Tetragonal KNaSe from first principles

KNaSe was derived from Cu2Se (Fm-3m) by replacing Cu by Na, then making a 1 + 1 superlattice of Na and Ag (001) planes, then replacing Ag by K.

How was it computed?
PBEsol: plane-wave DFT (GPAW), gave the structure
PBEsol0: hybrid DFT (VASP), at the PBEsol geometry
PET-MAD-S 1.6+D3(BJ): machine-learned potential, relaxed for itself

Computing times, on virtual CPUs of a shared Intel Xeon server
Method | k-points | One run
PBEsol (GPAW) | 6×6×4 | 63 s on 2 CPUs
r2SCAN (GPAW) | 6×6×4 | 2 min on 4 CPUs
PBEsol0 (VASP) | 3×3×2 | not given
PET-MAD-S 1.6+D3(BJ) | n/a | under 1 s on 1 CPU
One run is the wall time to compute the 6-atom cell from scratch, at fixed geometry with those k-points, plus any analysis of its bands, orbitals and charges, which differs between methods.

Where are the atoms?
The crystal is tetragonal (P4/nmm). Its primitive cell in POSCAR format:
KNaSe
1.0
5.0752 0 0
0 5.0752 0
0 0 7.193
K Na Se
2 2 2
Direct
0.5 0 0.25
0 0.5 0.25
0 0.5 0.75
0.5 0 0.75
0 0 0.9704
0.5 0.5 0.5296

What is known of its stability?
At 0 K, PBEsol finds no imaginary vibration at the zone centre.

What does the calculation predict?
Property | Method and value
Band gap (eV) | PBEsol gives 2.02, PBEsol0 gives 3.61
Formation energy (eV/atom) | PBEsol gives −1.046, PET-MAD-S 1.6+D3(BJ) gives −1.292
Volume per atom (Å³) | PBEsol gives 30.88, PET-MAD-S 1.6+D3(BJ) gives 30.44
Bulk modulus (GPa) | PBEsol gives 21, PET-MAD-S 1.6+D3(BJ) gives 22
Harmonic-mean electron mass (m_e) | PBEsol gives 0.276
Harmonic-mean hole mass (m_e) | PBEsol gives 2.45

In PBEsol the gap is indirect; the valence edge is mainly Se p; the conduction edge is mainly Se s, Na s and K s.

What has been measured?
A sample of this composition has been made, with a cell that fits Pnma (Hippler et al., 1989).